Relaxed structures: Hf5Bi4

Films of Hf5Bi4 with (001) faces were cut to different thicknesses. Each has the bulk's composition, and bare surfaces. The in-plane lattice was held at the bulk's, and all atoms relaxed.

Hf5Bi4 (I4/m), relaxed in r2SCAN+D3(BJ):
{"group": "I4/m", "cell": {"a": 10.967, "c": 3.832}, "sites": [["Bi", "8h", 0.0547, 0.2898, 0], ["Hf", "2a", 0, 0, 0], ["Hf", "8h", 0.1259, 0.8128, 0.5]]}

The (001) surface of Hf5Bi4 (I4/m), 3.8 Å film, relaxed in r2SCAN:
18
Lattice="11.0654 0 0 0 11.0654 0 0 0 14.9044" pbc="T T F"
Hf 5.533 5.533 5.937
Bi 4.454 2.434 6.038
Bi 8.631 4.454 6.038
Bi 2.434 6.612 6.038
Bi 6.612 8.631 6.038
Hf 2.06 0.985 7.103
Hf 10.08 2.06 7.103
Hf 0.985 9.006 7.103
Hf 9.006 10.08 7.103
Hf 6.518 3.473 7.801
Hf 3.473 4.547 7.801
Hf 7.592 6.518 7.801
Hf 4.547 7.592 7.801
Bi 7.967 1.079 8.866
Bi 1.079 3.099 8.866
Bi 9.986 7.967 8.866
Bi 3.099 9.986 8.866
Hf 0 0 8.967

The (001) surface of Hf5Bi4 (I4/m), 3.8 Å film, relaxed in PBEsol:
18
Lattice="10.8867 0 0 0 10.8867 0 0 0 14.9044" pbc="T T F"
Hf 5.443 5.443 5.94
Bi 4.422 2.352 6.052
Bi 8.535 4.422 6.052
Bi 2.352 6.465 6.052
Bi 6.465 8.535 6.052
Hf 2.008 0.991 7.089
Hf 9.896 2.008 7.089
Hf 0.991 8.879 7.089
Hf 8.879 9.896 7.089
Hf 6.434 3.436 7.815
Hf 3.436 4.452 7.815
Hf 7.451 6.434 7.815
Hf 4.452 7.451 7.815
Bi 7.795 1.022 8.853
Bi 1.022 3.092 8.853
Bi 9.865 7.795 8.853
Bi 3.092 9.865 8.853
Hf 0 0 8.964

The (001) surface of Hf5Bi4 (I4/m), 3.8 Å film, relaxed in r2SCAN+D3(BJ):
18
Lattice="10.9674 0 0 0 10.9674 0 0 0 14.9044" pbc="T T F"
Hf 5.484 5.484 5.903
Bi 4.422 2.395 6.007
Bi 8.572 4.422 6.007
Bi 2.395 6.546 6.007
Bi 6.546 8.572 6.007
Hf 2.047 0.984 7.119
Hf 9.983 2.047 7.119
Hf 0.984 8.921 7.119
Hf 8.921 9.983 7.119
Hf 6.468 3.437 7.786
Hf 3.437 4.5 7.786
Hf 7.53 6.468 7.786
Hf 4.5 7.53 7.786
Bi 7.879 1.062 8.898
Bi 1.062 3.089 8.898
Bi 9.905 7.879 8.898
Bi 3.089 9.905 8.898
Hf 0 0 9.002

The (001) surface of Hf5Bi4 (I4/m), 5.7 Å film, relaxed in r2SCAN:
27
Lattice="11.0654 0 0 0 11.0654 0 0 0 16.8088" pbc="T T F"
Bi 4.352 2.931 6.114
Bi 8.134 4.352 6.114
Bi 2.931 6.714 6.114
Bi 6.714 8.134 6.114
Hf 5.533 5.533 6.692
Hf 2.004 1.459 6.939
Hf 9.606 2.004 6.939
Hf 1.459 9.062 6.939
Hf 9.062 9.606 6.939
Hf 0 0 8.404
Bi 7.395 0.443 8.404
Hf 6.535 3.167 8.404
Bi 0.443 3.67 8.404
Hf 3.167 4.531 8.404
Hf 7.898 6.535 8.404
Bi 10.623 7.395 8.404
Hf 4.531 7.898 8.404
Bi 3.67 10.623 8.404
Hf 2.004 1.459 9.87
Hf 9.606 2.004 9.87
Hf 1.459 9.062 9.87
Hf 9.062 9.606 9.87
Hf 5.533 5.533 10.117
Bi 4.352 2.931 10.695
Bi 8.134 4.352 10.695
Bi 2.931 6.714 10.695
Bi 6.714 8.134 10.695

The (001) surface of Hf5Bi4 (I4/m), 5.7 Å film, relaxed in PBEsol:
27
Lattice="10.8867 0 0 0 10.8867 0 0 0 16.8088" pbc="T T F"
Bi 4.567 2.661 6.141
Bi 8.225 4.567 6.141
Bi 2.661 6.319 6.141
Bi 6.319 8.225 6.141
Hf 5.443 5.443 6.804
Hf 2.012 1.476 6.963
Hf 9.411 2.012 6.963
Hf 1.476 8.875 6.963
Hf 8.875 9.411 6.963
Hf 0 0 8.404
Bi 7.141 0.428 8.404
Hf 6.78 3.321 8.404
Bi 0.428 3.746 8.404
Hf 3.321 4.107 8.404
Hf 7.566 6.78 8.404
Bi 10.458 7.141 8.404
Hf 4.107 7.566 8.404
Bi 3.746 10.458 8.404
Hf 2.012 1.476 9.845
Hf 9.411 2.012 9.845
Hf 1.476 8.875 9.845
Hf 8.875 9.411 9.845
Hf 5.443 5.443 10.004
Bi 4.567 2.661 10.668
Bi 8.225 4.567 10.668
Bi 2.661 6.319 10.668
Bi 6.319 8.225 10.668

The (001) surface of Hf5Bi4 (I4/m), 5.7 Å film, relaxed in r2SCAN+D3(BJ):
27
Lattice="10.9674 0 0 0 10.9674 0 0 0 16.8088" pbc="T T F"
Bi 4.392 2.839 6.101
Bi 8.128 4.392 6.101
Bi 2.839 6.575 6.101
Bi 6.575 8.128 6.101
Hf 5.484 5.484 6.697
Hf 2 1.45 6.932
Hf 9.517 2 6.932
Hf 1.45 8.967 6.932
Hf 8.967 9.517 6.932
Hf 0 0 8.404
Bi 7.308 0.438 8.404
Hf 6.585 3.196 8.404
Bi 0.438 3.659 8.404
Hf 3.196 4.382 8.404
Hf 7.772 6.585 8.404
Bi 10.529 7.308 8.404
Hf 4.382 7.772 8.404
Bi 3.659 10.529 8.404
Hf 2 1.45 9.877
Hf 9.517 2 9.877
Hf 1.45 8.967 9.877
Hf 8.967 9.517 9.877
Hf 5.484 5.484 10.111
Bi 4.392 2.839 10.708
Bi 8.128 4.392 10.708
Bi 2.839 6.575 10.708
Bi 6.575 8.128 10.708

The (001) surface of Hf5Bi4 (I4/m), 7.6 Å film, relaxed in r2SCAN:
36
Lattice="11.0654 0 0 0 11.0654 0 0 0 18.7132" pbc="T T F"
Bi 4.546 2.447 6.075
Bi 8.618 4.546 6.075
Bi 2.447 6.519 6.075
Bi 6.519 8.618 6.075
Hf 5.533 5.533 6.542
Hf 1.819 1.178 6.617
Hf 9.887 1.819 6.617
Hf 1.178 9.246 6.617
Hf 9.246 9.887 6.617
Hf 6.789 3.276 7.954
Hf 3.276 4.277 7.954
Hf 7.789 6.789 7.954
Hf 4.277 7.789 7.954
Bi 8.022 0.661 8.583
Bi 0.661 3.043 8.583
Bi 10.404 8.022 8.583
Bi 3.043 10.404 8.583
Hf 0 0 9.047
Hf 5.533 5.533 9.667
Bi 4.872 2.49 10.13
Bi 8.576 4.872 10.13
Bi 2.49 6.194 10.13
Bi 6.194 8.576 10.13
Hf 2.256 1.256 10.759
Hf 9.809 2.256 10.759
Hf 1.256 8.809 10.759
Hf 8.809 9.809 10.759
Hf 6.711 3.714 12.096
Hf 3.714 4.355 12.096
Hf 7.352 6.711 12.096
Hf 4.355 7.352 12.096
Hf 0 0 12.171
Bi 7.98 0.986 12.638
Bi 0.986 3.085 12.638
Bi 10.079 7.98 12.638
Bi 3.085 10.079 12.638

The (001) surface of Hf5Bi4 (I4/m), 7.6 Å film, relaxed in PBEsol:
36
Lattice="10.8867 0 0 0 10.8867 0 0 0 18.7132" pbc="T T F"
Bi 4.583 2.304 6.185
Bi 8.583 4.583 6.185
Bi 2.304 6.303 6.185
Bi 6.303 8.583 6.185
Hf 5.443 5.443 6.64
Hf 1.797 1.225 6.666
Hf 9.662 1.797 6.666
Hf 1.225 9.09 6.666
Hf 9.09 9.662 6.666
Hf 6.789 3.277 8.046
Hf 3.277 4.098 8.046
Hf 7.609 6.789 8.046
Hf 4.098 7.609 8.046
Bi 7.787 0.559 8.571
Bi 0.559 3.1 8.571
Bi 10.327 7.787 8.571
Bi 3.1 10.327 8.571
Hf 0 0 8.987
Hf 5.443 5.443 9.727
Bi 4.884 2.344 10.142
Bi 8.543 4.884 10.142
Bi 2.344 6.003 10.142
Bi 6.003 8.543 10.142
Hf 2.166 1.346 10.667
Hf 9.541 2.166 10.667
Hf 1.346 8.721 10.667
Hf 8.721 9.541 10.667
Hf 6.668 3.647 12.047
Hf 3.647 4.218 12.047
Hf 7.24 6.668 12.047
Hf 4.218 7.24 12.047
Hf 0 0 12.074
Bi 7.747 0.86 12.529
Bi 0.86 3.139 12.529
Bi 10.027 7.747 12.529
Bi 3.139 10.027 12.529

The (001) surface of Hf5Bi4 (I4/m), 7.6 Å film, relaxed in r2SCAN+D3(BJ):
36
Lattice="10.9674 0 0 0 10.9674 0 0 0 18.7132" pbc="T T F"
Bi 4.546 2.394 6.079
Bi 8.573 4.546 6.079
Bi 2.394 6.421 6.079
Bi 6.421 8.573 6.079
Hf 5.484 5.484 6.538
Hf 1.809 1.186 6.614
Hf 9.782 1.809 6.614
Hf 1.186 9.158 6.614
Hf 9.158 9.782 6.614
Hf 6.762 3.255 7.963
Hf 3.255 4.205 7.963
Hf 7.712 6.762 7.963
Hf 4.205 7.712 7.963
Bi 7.927 0.629 8.582
Bi 0.629 3.041 8.582
Bi 10.338 7.927 8.582
Bi 3.041 10.338 8.582
Hf 0 0 9.039
Hf 5.484 5.484 9.674
Bi 4.854 2.443 10.131
Bi 8.524 4.854 10.131
Bi 2.443 6.113 10.131
Bi 6.113 8.524 10.131
Hf 2.228 1.279 10.75
Hf 9.689 2.228 10.75
Hf 1.279 8.739 10.75
Hf 8.739 9.689 10.75
Hf 6.669 3.674 12.099
Hf 3.674 4.298 12.099
Hf 7.293 6.669 12.099
Hf 4.298 7.293 12.099
Hf 0 0 12.175
Bi 7.878 0.938 12.635
Bi 0.938 3.09 12.635
Bi 10.03 7.878 12.635
Bi 3.09 10.03 12.635
